Relaxed structures: SnGe4STe4

Films of SnGe4STe4 with (010) faces were cut to different thicknesses. Each has the bulk's composition, and bare surfaces. Indices refer to the conventional cell of the ordered crystal (Cm). The in-plane lattice was held at the bulk's, and all atoms relaxed.

The (010) surface of SnGe4STe4 (Cm), 4.2 Å film, relaxed in PBE (GPAW):
20
Lattice="17.2459 -0.0053 0 -0.9067 7.6289 0 0 0 15.1016" pbc="T T F"
Te 8.451 0.258 6.449
Te 4.477 4.777 6.382
Te 1.406 1.664 6.481
Te 11.884 3.216 6.531
Ge -0.395 3.793 6.675
Sn 9.81 5.404 6.666
Ge 14.107 0.628 6.771
Ge 6.565 2.376 6.937
Ge 2.631 6.901 6.92
S 14.82 6.411 7.039
S 15.273 2.597 8.063
Ge 3.084 3.086 8.182
Ge 6.112 6.19 8.165
Ge 13.653 4.443 8.331
Sn 10.264 1.59 8.435
Ge -0.849 7.607 8.426
Te 0.952 5.479 8.62
Te 11.431 7.03 8.57
Te 4.931 0.962 8.72
Te 7.997 4.073 8.652

The (010) surface of SnGe4STe4 (Cm), 6.3 Å film, relaxed in PBE (GPAW):
30
Lattice="17.2459 -0.0053 0 -0.9067 7.6289 0 0 0 17.2033" pbc="T T F"
Sn 10.003 5.329 6.415
Te 8.429 0.303 6.507
Te 1.4 1.844 6.502
Te 11.99 3.384 6.499
Te 4.46 4.865 6.581
Ge 14.259 0.593 6.723
Ge 6.733 2.223 6.773
Ge 16.676 3.44 6.811
S 14.808 6.535 6.839
Ge 2.65 6.683 6.766
Ge 17.106 0.112 8.602
Te 4.908 0.919 8.602
Sn 10.271 1.835 8.602
S 15.272 2.062 8.602
Ge 2.878 3.245 8.602
Te 8.133 4.106 8.602
Ge 13.378 4.911 8.602
Te 0.817 5.332 8.602
Ge 6.018 6.36 8.602
Te 11.405 6.988 8.602
Ge 6.733 2.223 10.43
Ge 16.676 3.44 10.392
S 14.808 6.535 10.364
Ge 2.65 6.683 10.437
Ge 14.259 0.593 10.48
Te 4.46 4.865 10.622
Te 8.429 0.303 10.696
Te 1.4 1.844 10.701
Te 11.99 3.384 10.705
Sn 10.003 5.329 10.788

The (010) surface of SnGe4STe4 (Cm), 8.4 Å film, relaxed in PBE (GPAW):
40
Lattice="17.2459 -0.0053 0 -0.9067 7.6289 0 0 0 19.3049" pbc="T T F"
Te 8.391 0.213 6.291
Te 11.966 3.319 6.299
Te 1.34 1.682 6.441
Te 4.472 4.76 6.362
Sn 9.908 5.428 6.592
Ge 16.743 3.707 6.734
Ge 14.185 0.694 6.778
Ge 6.61 2.285 6.798
Ge 2.677 6.852 6.756
S 14.805 6.475 6.872
Ge 6.113 6.164 8.132
Sn 10.276 1.644 8.217
Ge 3.034 3.049 8.201
Ge 13.56 4.47 8.249
S 15.248 2.52 8.26
Ge 17.234 0.005 8.357
Te 8.055 4.043 8.53
Te 0.976 5.532 8.518
Te 4.947 0.939 8.603
Te 11.463 7.066 8.592
Te 11.916 3.251 10.713
Te 4.493 4.753 10.702
Te 8.508 0.229 10.775
Te 1.43 1.718 10.787
Ge 16.781 3.819 10.948
S 14.795 6.334 11.045
Ge 14.013 0.656 11.056
Sn 9.823 5.459 11.088
Ge 2.581 6.864 11.104
Ge 6.567 2.349 11.172
S 15.258 2.661 12.433
Ge 3.13 3.038 12.549
Ge 13.732 4.508 12.527
Ge 6.156 6.1 12.507
Ge 16.29 7.521 12.571
Sn 10.361 1.614 12.712
Te 4.925 0.945 12.943
Te 0.887 5.496 12.863
Te 7.938 4.027 13.014
Te 11.512 7.133 13.006
